Relaxed structures: NbN

In NbN, one Nb atom in 18 was replaced by Mo or Ta. All runs used one cell of 36 atoms, in which the atoms and the lattice relaxed.

Mo substituting for Nb in NbN (P63/mmc), 1 in 18, relaxed in PBE (VASP):
{"group": "R3m", "cell": {"a": 8.927, "c": 16.711}, "sites": [["Mo", "3a", 0, 0, 0.6389], ["N", "9b", 0.1098, 0.2195, 0.7214], ["N", "9b", 0.1099, 0.2198, 0.5564], ["N", "9b", 0.1104, 0.5552, 0.7219], ["N", "9b", 0.1106, 0.5553, 0.5556], ["N", "9b", 0.1108, 0.5554, 0.0556], ["N", "9b", 0.1109, 0.5555, 0.889], ["Nb", "3a", 0, 0, 0.3056], ["Nb", "3a", 0, 0, 0.9722], ["Nb", "9b", 0.222, 0.444, 0.1389], ["Nb", "9b", 0.2221, 0.4442, 0.4723], ["Nb", "9b", 0.2222, 0.1111, 0.1388], ["Nb", "18c", 0.0005, 0.3325, 0.6389]]}
